Relaxed structures: WC

In WC, one W atom in 18 was replaced by Ru or Au. All runs used one cell of 36 atoms, in which the atoms and the lattice relaxed.

Ru substituting for W in WC (P-6m2), 1 in 18, relaxed in r2SCAN:
{"group": "R3m", "cell": {"a": 8.73, "c": 16.969}, "sites": [["C", "9b", 0.1095, 0.5548, 0.084], ["C", "9b", 0.1098, 0.5549, 0.2494], ["C", "9b", 0.1099, 0.555, 0.5829], ["C", "9b", 0.1107, 0.2214, 0.2501], ["C", "9b", 0.1107, 0.5554, 0.4166], ["C", "9b", 0.1111, 0.2222, 0.0835], ["Ru", "3a", 0, 0, 0.4999], ["W", "3a", 0, 0, 0.1667], ["W", "3a", 0, 0, 0.3336], ["W", "3a", 0, 0, 0.6666], ["W", "3a", 0, 0, 0.8333], ["W", "3a", 0, 0, 0.9998], ["W", "18c", 0.0004, 0.3346, 0.1667], ["W", "18c", 0.0008, 0.3341, 0]]}

Ru substituting for W in WC (P-6m2), 1 in 18, relaxed in PBEsol:
{"group": "R3m", "cell": {"a": 8.688, "c": 16.921}, "sites": [["C", "9b", 0.1099, 0.555, 0.084], ["C", "9b", 0.11, 0.555, 0.583], ["C", "9b", 0.1102, 0.5551, 0.2494], ["C", "9b", 0.1107, 0.5553, 0.4166], ["C", "9b", 0.1107, 0.2214, 0.2501], ["C", "9b", 0.1111, 0.2221, 0.0835], ["Ru", "3a", 0, 0, 0.4999], ["W", "3a", 0, 0, 0.1667], ["W", "3a", 0, 0, 0.3336], ["W", "3a", 0, 0, 0.6666], ["W", "3a", 0, 0, 0.8333], ["W", "3a", 0, 0, 0.9998], ["W", "18c", 0, 0.3326, 0.3334], ["W", "18c", 0.0006, 0.3346, 0.1667]]}

Ru substituting for W in WC (P-6m2), 1 in 18, relaxed in HSE06:
{"group": "R3m", "cell": {"a": 8.689, "c": 16.899}, "sites": [["C", "9b", 0.1098, 0.5549, 0.2496], ["C", "9b", 0.1101, 0.555, 0.7509], ["C", "9b", 0.1104, 0.5552, 0.9159], ["C", "9b", 0.1107, 0.2213, 0.9168], ["C", "9b", 0.1107, 0.5554, 0.0833], ["C", "9b", 0.1111, 0.2222, 0.7501], ["Ru", "3a", 0, 0, 0.1666], ["W", "3a", 0, 0, 0.0003], ["W", "3a", 0, 0, 0.3332], ["W", "3a", 0, 0, 0.5], ["W", "3a", 0, 0, 0.6664], ["W", "3a", 0, 0, 0.8333], ["W", "18c", 0, 0.3325, 0], ["W", "18c", 0.0006, 0.3347, 0.8334]]}

Au substituting for W in WC (P-6m2), 1 in 18, relaxed in r2SCAN:
{"group": "R3m", "cell": {"a": 8.775, "c": 17.019}, "sites": [["Au", "3a", 0, 0, 0.1679], ["C", "9b", 0.0941, 0.5471, 0.7458], ["C", "9b", 0.0945, 0.5473, 0.921], ["C", "9b", 0.1099, 0.555, 0.2486], ["C", "9b", 0.1104, 0.5552, 0.0835], ["C", "9b", 0.1107, 0.2213, 0.9167], ["C", "9b", 0.1108, 0.2216, 0.7506], ["W", "3a", 0, 0, 0.0022], ["W", "3a", 0, 0, 0.3323], ["W", "3a", 0, 0, 0.4997], ["W", "3a", 0, 0, 0.6664], ["W", "3a", 0, 0, 0.8337], ["W", "18c", 0.0011, 0.3342, 0.3333], ["W", "18c", 0.0027, 0.3345, 0.1666]]}

Au substituting for W in WC (P-6m2), 1 in 18, relaxed in PBEsol:
{"group": "R3m", "cell": {"a": 8.731, "c": 16.969}, "sites": [["Au", "3a", 0, 0, 0.5011], ["C", "9b", 0.0946, 0.5473, 0.0794], ["C", "9b", 0.095, 0.5475, 0.2541], ["C", "9b", 0.11, 0.555, 0.5821], ["C", "9b", 0.1106, 0.2212, 0.2501], ["C", "9b", 0.1106, 0.5553, 0.4167], ["C", "9b", 0.1107, 0.2214, 0.0839], ["W", "3a", 0, 0, 0.167], ["W", "3a", 0, 0, 0.3354], ["W", "3a", 0, 0, 0.6656], ["W", "3a", 0, 0, 0.833], ["W", "3a", 0, 0, 0.9996], ["W", "18c", 0.001, 0.3342, 0.6666], ["W", "18c", 0.0023, 0.3342, 0.5]]}

Au substituting for W in WC (P-6m2), 1 in 18, relaxed in HSE06:
{"group": "R3m", "cell": {"a": 8.736, "c": 16.953}, "sites": [["Au", "3a", 0, 0, 0.1681], ["C", "9b", 0.0937, 0.5469, 0.7457], ["C", "9b", 0.0942, 0.5471, 0.9211], ["C", "9b", 0.1099, 0.5549, 0.2485], ["C", "9b", 0.1103, 0.5552, 0.0834], ["C", "9b", 0.1107, 0.2213, 0.9167], ["C", "9b", 0.1108, 0.2215, 0.7506], ["W", "3a", 0, 0, 0.0026], ["W", "3a", 0, 0, 0.3321], ["W", "3a", 0, 0, 0.4997], ["W", "3a", 0, 0, 0.6663], ["W", "3a", 0, 0, 0.8338], ["W", "18c", 0.0011, 0.3341, 0.3333], ["W", "18c", 0.0028, 0.3342, 0.1666]]}

Au substituting for W in WC (P-6m2), 1 in 18, relaxed in HSE12s:
{"group": "R3m", "cell": {"a": 8.719, "c": 16.916}, "sites": [["Au", "3a", 0, 0, 0.5015], ["C", "9b", 0.0935, 0.5467, 0.0791], ["C", "9b", 0.094, 0.547, 0.2544], ["C", "9b", 0.1098, 0.5549, 0.5818], ["C", "9b", 0.1103, 0.5552, 0.4168], ["C", "9b", 0.1107, 0.2213, 0.25], ["C", "9b", 0.1108, 0.2215, 0.084], ["W", "3a", 0, 0, 0.1671], ["W", "3a", 0, 0, 0.336], ["W", "3a", 0, 0, 0.6654], ["W", "3a", 0, 0, 0.833], ["W", "3a", 0, 0, 0.9996], ["W", "18c", 0.0011, 0.3341, 0.6666], ["W", "18c", 0.0029, 0.3343, 0.4999]]}
